Relaxed structures: ZrPCl

One point defect at a time was put into strained ZrPCl: Cl vacancy; Zr interstitial. The perfect cell has 27 atoms. Its lattice was held, and the atoms relaxed.

A neutral Cl vacancy in ZrPCl (P3m1), under +0.8% of biaxial strain in the (0001) plane, 27-atom cell, spin-polarized, relaxed in PBE+D3(BJ) (VASP):
{"group": "R3m", "cell": {"a": 11.073, "c": 17.708}, "sites": [["Cl", "3a", 0, 0, 0.422], ["Cl", "3a", 0, 0, 0.7548], ["Cl", "18c", 0.0007, 0.3348, 0.4225], ["P", "9b", 0.1091, 0.2181, 0.9218], ["P", "9b", 0.1098, 0.2196, 0.5825], ["P", "9b", 0.1106, 0.2212, 0.2509], ["Zr", "9b", 0.2163, 0.4326, 0.6591], ["Zr", "9b", 0.2216, 0.4433, 0.3261], ["Zr", "9b", 0.2219, 0.4438, 0.9928]]}

A neutral Zr interstitial in ZrPCl (P3m1), under +0.8% of biaxial strain in the (0001) plane, 27-atom cell, spin-polarized, relaxed in PBE+D3(BJ) (VASP):
{"group": "R3m", "cell": {"a": 11.073, "c": 17.708}, "sites": [["Cl", "9b", 0.1022, 0.5511, 0.978], ["Cl", "9b", 0.1034, 0.5517, 0.3127], ["Cl", "9b", 0.1088, 0.2175, 0.9773], ["P", "9b", 0.2212, 0.4424, 0.1399], ["P", "9b", 0.2213, 0.4427, 0.8065], ["P", "9b", 0.2215, 0.4429, 0.4689], ["Zr", "3a", 0, 0, 0.2111], ["Zr", "3a", 0, 0, 0.3982], ["Zr", "3a", 0, 0, 0.5605], ["Zr", "3a", 0, 0, 0.8801], ["Zr", "18c", 0.0084, 0.3413, 0.5487]]}
